Relaxed structures: In3Ga2AlN6

One point defect at a time was put into In3Ga2AlN6: Ga vacancy (site 2 of 2); Ga-on-In antisite (site 1 of 3). The perfect cell has 36 atoms. Its lattice was held, and the atoms relaxed.

In3Ga2AlN6 (Cm), relaxed in r2SCAN:
{"group": "Cm", "cell": {"a": 12.307, "b": 3.336, "c": 7.994, "beta": 105.04}, "sites": [["Al", "2a", 0.4405, 0, 0.8886], ["Ga", "2a", 0.2234, 0.5, 0.9354], ["Ga", "2a", 0.2814, 0.5, 0.5669], ["In", "2a", 0.0572, 0, 0.6237], ["In", "2a", 0.1125, 0, 0.2143], ["In", "2a", 0.3843, 0, 0.2751], ["N", "2a", 0.0059, 0.5, 0.1295], ["N", "2a", 0.0678, 0.5, 0.7913], ["N", "2a", 0.1925, 0, 0.4951], ["N", "2a", 0.236, 0, 0.0679], ["N", "2a", 0.352, 0.5, 0.8204], ["N", "2a", 0.3965, 0.5, 0.4418]]}

In3Ga2AlN6 (Cm), relaxed in PBEsol:
{"group": "Cm", "cell": {"a": 12.298, "b": 3.333, "c": 7.983, "beta": 105.09}, "sites": [["Al", "2a", 0.4401, 0, 0.8883], ["Ga", "2a", 0.2235, 0.5, 0.9354], ["Ga", "2a", 0.281, 0.5, 0.5666], ["In", "2a", 0.0572, 0, 0.6233], ["In", "2a", 0.1129, 0, 0.2145], ["In", "2a", 0.3847, 0, 0.2753], ["N", "2a", 0.0063, 0.5, 0.1302], ["N", "2a", 0.0679, 0.5, 0.791], ["N", "2a", 0.1922, 0, 0.4949], ["N", "2a", 0.2363, 0, 0.0682], ["N", "2a", 0.3516, 0.5, 0.8203], ["N", "2a", 0.3964, 0.5, 0.4418]]}

A neutral Ga vacancy (site 2 of 2) in In3Ga2AlN6 (Cm), 36-atom cell, spin-polarized, relaxed in r2SCAN:
35
Lattice="-6.1536 -5.0042 -0.0033 -6.1536 5.0042 -0.0033 2.0786 0 -7.719" pbc="T T T"
Ga -0.813 -1.668 -7.227
Ga -6.956 -0.008 -7.228
Ga -0.803 1.676 -7.225
Al -3.587 -3.37 -6.863
Al -3.587 0.034 -6.863
Al -3.58 3.336 -6.859
N -2.682 -1.668 -6.572
N -8.785 -0.015 -6.344
N -2.631 1.684 -6.341
N -5.344 -3.354 -6.122
N -5.344 0.018 -6.122
N -5.362 3.336 -6.113
In -5.543 -1.668 -4.863
In 0.561 -0.01 -4.816
In -5.593 1.678 -4.819
Ga -8.465 -0.044 -4.391
Ga -2.311 1.713 -4.388
N -7.478 -1.668 -3.841
N -1.228 0.274 -3.717
N -7.381 1.394 -3.72
N -10.132 -0.025 -3.434
N -3.979 1.693 -3.431
N -4.141 -1.668 -3.309
In -4.131 -3.381 -2.125
In -4.131 0.045 -2.125
In -4.155 3.336 -2.119
In -7.054 -1.668 -1.681
In -0.935 0.001 -1.62
In -7.089 1.667 -1.624
N -5.937 -3.34 -0.998
N -5.937 0.004 -0.998
N -5.953 3.336 -0.993
N -8.892 -1.668 -0.542
N -2.757 0.008 -0.516
N -8.911 1.66 -0.519

A neutral Ga vacancy (site 2 of 2) in In3Ga2AlN6 (Cm), 36-atom cell, spin-polarized, relaxed in PBEsol:
35
Lattice="-6.1491 -4.9992 -0.0014 -6.1491 4.9992 -0.0014 2.0795 0 -7.7069" pbc="T T T"
Ga -0.83 -1.666 -7.21
Ga -6.951 -0.008 -7.215
Ga -0.802 1.674 -7.214
Al -3.569 -3.355 -6.841
Al -3.569 0.022 -6.841
Al -3.574 3.333 -6.844
N -2.676 -1.666 -6.551
N -8.771 -0.016 -6.33
N -2.622 1.682 -6.329
N -5.34 -3.35 -6.109
N -5.34 0.017 -6.109
N -5.362 3.333 -6.099
In -5.53 -1.666 -4.845
In 0.555 -0.009 -4.802
In -5.594 1.676 -4.803
Ga -8.45 -0.039 -4.379
Ga -2.301 1.705 -4.378
N -7.467 -1.666 -3.829
N -1.221 0.273 -3.709
N -7.37 1.393 -3.711
N -10.122 -0.024 -3.425
N -3.973 1.69 -3.424
N -4.122 -1.666 -3.311
In -4.132 -3.368 -2.127
In -4.132 0.036 -2.127
In -4.156 3.333 -2.116
In -7.051 -1.666 -1.68
In -0.94 0.001 -1.626
In -7.089 1.666 -1.628
N -5.936 -3.336 -0.998
N -5.936 0.003 -0.998
N -5.954 3.333 -0.996
N -8.885 -1.666 -0.542
N -2.758 0.009 -0.519
N -8.907 1.658 -0.52

A neutral Ga-on-In antisite (site 1 of 3) in In3Ga2AlN6 (Cm), 36-atom cell, relaxed in r2SCAN:
36
Lattice="-6.1536 -5.0042 -0.0033 -6.1536 5.0042 -0.0033 2.0786 0 -7.719" pbc="T T T"
Ga -0.817 -1.667 -7.245
Ga -6.959 0 -7.229
Ga -0.817 1.667 -7.245
Al -3.58 -3.338 -6.863
Al -3.546 0 -6.895
Al -3.58 3.338 -6.863
N -2.633 -1.67 -6.324
N -8.782 0 -6.339
N -2.633 1.67 -6.324
N -5.354 -3.333 -6.112
N -5.324 0 -6.134
N -5.354 3.333 -6.112
In -5.546 -1.652 -4.801
In 0.59 0 -4.814
In -5.546 1.652 -4.801
Ga -8.443 0 -4.38
Ga -2.306 -1.642 -4.349
Ga -2.306 1.642 -4.349
N -7.507 -1.677 -3.828
N -1.329 0 -3.827
N -7.507 1.677 -3.828
N -10.12 0 -3.407
N -3.978 -1.54 -3.311
N -3.978 1.54 -3.311
In -4.156 -3.31 -2.126
Ga -4.159 0 -2.11
In -4.156 3.31 -2.126
In -7.058 -1.649 -1.666
In -0.971 0 -1.662
In -7.058 1.649 -1.666
N -5.822 0 -1.079
N -5.965 -3.345 -1.004
N -5.965 3.345 -1.004
N -2.863 0 -0.628
N -8.898 -1.661 -0.541
N -8.898 1.661 -0.541

A neutral Ga-on-In antisite (site 1 of 3) in In3Ga2AlN6 (Cm), 36-atom cell, relaxed in PBEsol:
36
Lattice="-6.1491 -4.9992 -0.0014 -6.1491 4.9992 -0.0014 2.0795 0 -7.7069" pbc="T T T"
Ga -0.815 -1.665 -7.233
Ga -6.952 0 -7.215
Ga -0.815 1.665 -7.233
Al -3.539 0 -6.881
Al -3.572 -3.335 -6.849
Al -3.572 3.335 -6.849
N -2.625 -1.669 -6.313
N -8.77 0 -6.325
N -2.625 1.669 -6.313
N -5.349 -3.329 -6.098
N -5.32 0 -6.12
N -5.349 3.329 -6.098
In -5.542 -1.651 -4.788
In 0.59 0 -4.803
In -5.542 1.651 -4.788
Ga -8.432 0 -4.368
Ga -2.3 -1.642 -4.34
Ga -2.3 1.642 -4.34
N -7.497 -1.675 -3.817
N -1.325 0 -3.818
N -7.497 1.675 -3.817
N -10.11 0 -3.398
N -3.973 -1.541 -3.307
N -3.973 1.541 -3.307
In -4.157 -3.307 -2.123
Ga -4.158 0 -2.109
In -4.157 3.307 -2.123
In -7.056 -1.647 -1.662
In -0.973 0 -1.659
In -7.056 1.647 -1.662
N -5.821 0 -1.081
N -5.963 -3.342 -1.005
N -5.963 3.342 -1.005
N -2.862 0 -0.627
N -8.893 -1.659 -0.54
N -8.893 1.659 -0.54
